Relaxed structures: Bi3Sb5

The Bi and Sb atoms of Bi3Sb5 were arranged in different patterns on the sites that they share. All patterns used one cell of 8 atoms, and the atoms and the lattice relaxed.

Bi3Sb5 (Cm), Cm order with 42% unlike pairs, relaxed in PBE (VASP):
{"group": "Cm", "cell": {"a": 9.463, "b": 8.925, "c": 6.461, "beta": 94.3}, "sites": [["Bi", "2a", 0.2358, 0, 0.77], ["Bi", "4b", 0.0152, 0.2539, 0.7333], ["Sb", "2a", 0.2351, 0.5, 0.7734], ["Sb", "2a", 0.2705, 0.5, 0.2313], ["Sb", "2a", 0.2712, 0, 0.2398], ["Sb", "4b", 0.4758, 0.2498, 0.2621]]}
